Crystal record: MgHg6Te7 (R3m)

This crystal was modelled from PbCd6Te7 (R3m; itself made from CdTe by substitution) by replacing Cd by Hg, then replacing Pb by Mg.

Method
We optimised the atoms and lattice with plane-wave r2SCAN in VASP, keeping the symmetry. We then ran the hybrid HSE06 (VASP) on the result. For comparison we relaxed it with PBEsol (VASP) and the machine-learned potential PET-OMAD-S.

Computing times, on virtual CPUs of a shared Intel Xeon server
Method | k-points | One run
r2SCAN (VASP) | 6×6×6 | 3.7 min on 16 CPUs
PBEsol (VASP) | 6×6×6 | 3.1 min on 4 CPUs
SOGGA11-X (VASP) | 3×3×3 | 6.9 min on 16 CPUs
HSE06 (VASP) | 3×3×3 | 6.7 min on 16 CPUs
PET-OMAD-S | n/a | under 1 s on 1 CPU
One run is the wall time to compute the 14-atom cell from scratch, at fixed geometry with those k-points, plus any analysis of its bands, orbitals and charges, which differs between methods.

Spin-orbit coupling is left out of the properties listed below, though the crystal holds Hg and Te.

Structure
The crystal is trigonal (R3m). Its primitive cell in fractional coordinates:
a, b, c = 4.647, 4.647, 26.575 Å; α, β, γ = 95.02°, 95.02°, 60°
Hg 0.9996 0.9996 0.9989
Hg 0.285 0.285 0.8551
Hg 0.8577 0.8577 0.5732
Hg 0.1433 0.1433 0.43
Hg 0.4288 0.4288 0.2863
Hg 0.7142 0.7142 0.1426
Te 0.9637 0.9637 0.8912
Te 0.2489 0.2489 0.7467
Te 0.5364 0.5364 0.6092
Te 0.8219 0.8219 0.4657
Te 0.1074 0.1074 0.3222
Te 0.3929 0.3929 0.1786
Te 0.6783 0.6783 0.0349
Mg 0.5718 0.5718 0.7153

Mg has 4 Te at 2.80 to 2.81 Å; Hg has 4 Te at 2.84 to 2.86 Å.

Stability
At 0 K, PET-OMAD-S finds a vibration that is very soft or unstable.

Properties
Property | r2SCAN | HSE06 | PBEsol | PET-OMAD-S
Band gap (eV) | 0.00 | 0.17 | 0.00 | n/a
Formation energy (eV/atom) | −0.313 | n/a | −0.237 | −0.231
Volume per atom (Å³) | 35.32 | n/a | 34.45 | 34.45

It has no band gap in r2SCAN. SOGGA11-X typically makes a semiconductor's gap 1.6 eV too wide. The hybrid SOGGA11-X in the program VASP disagrees on the band gap, giving 1.49 eV.